Crystal record: ZrRuIrAl (F-43m)

ZrRuIrAl was modelled from TiRuRhAl (F-43m) by replacing Rh by Ir, then replacing Ti by Zr.

Our DFT code relaxed the cell in HSE06, with our DFT code's soft PAW datasets, plane waves to 420 eV, Gaussian smearing of 0.02 eV. That geometry also served for RPA@r2SCAN (VASP). A copy was also relaxed with r2SCAN (our DFT code) and the machine-learned potential PET-OMat-S.

Computing times, on virtual CPUs of a shared AMD EPYC server
Method | k-points | One run
HSE06 (our DFT code) | 8×8×8 | 40 s on 2 CPUs
r2SCAN (our DFT code) | 8×8×8 | 18 s on 1 CPU
r2SCAN+rVV10 (VASP) | 8×8×8 | not given
mTASK (VASP) | 8×8×8 | not given
M11 (VASP) | 5×5×5 | not given
RPA@r2SCAN (VASP) | n/a | not given
PET-OMat-S | n/a | under 1 s on 1 CPU
PBEsol+DMFT (w2dynamics) | 16×16×16 | not given
One run is the wall time to compute the 4-atom cell from scratch, at fixed geometry with those k-points, plus any analysis of its bands, orbitals and charges, which differs between methods. The RPA's time for a cell covers about twenty starts of its program, on the primitive cell and several k-meshes, which count as one run. DMFT's k-points and times are for primitive cells, which can have fewer atoms, and one run covers its bands and all the iterations of its loop.

Spin-orbit coupling is left out of the properties listed below, though the crystal holds Ir. The RPA's numerical error is about 5 meV per atom in a crystal with a clear gap and 15 in one without, or at times three times that, so it doesn't resolve smaller differences.

The crystal is cubic (F-43m). Its primitive cell in POSCAR format:
ZrRuIrAl
1.0
0 3.1293 3.1293
3.1293 0 3.1293
3.1293 3.1293 0
Al Zr Ru Ir
1 1 1 1
Direct
0.5 0.5 0.5
0 0 0
0.75 0.75 0.75
0.25 0.25 0.25

Property | Method and value
Band gap (eV) | HSE06 gives 0.70, r2SCAN gives 0.24
Formation energy (eV/atom) | HSE06 gives −1.142, r2SCAN gives −0.976, RPA@r2SCAN gives −0.935, PET-OMat-S gives −0.876
Volume per atom (Å³) | HSE06 gives 15.32, r2SCAN gives 15.50, PET-OMat-S gives 15.73
Bulk modulus (GPa) | PET-OMat-S gives 202
Shear modulus (GPa) | PET-OMat-S gives 102
Debye temperature from elasticity (K) | PET-OMat-S gives 406

In HSE06 the gap is indirect. M11 typically makes a semiconductor's gap 4.2 eV too wide. The hybrid M11 in the program VASP disagrees on the band gap, giving 4.52 eV. Dynamical mean-field theory (PBEsol+DMFT in w2dynamics; U = 4.7 eV and J = 0.62 eV on Ru d) describes the paramagnet at 600 K. Such results depend on U and J. The paramagnet is a semimetal, or has a gap too narrow to survive at this temperature. It has no large unscreened d moment.

At 0 K, HSE06 finds no imaginary vibration at the zone centre.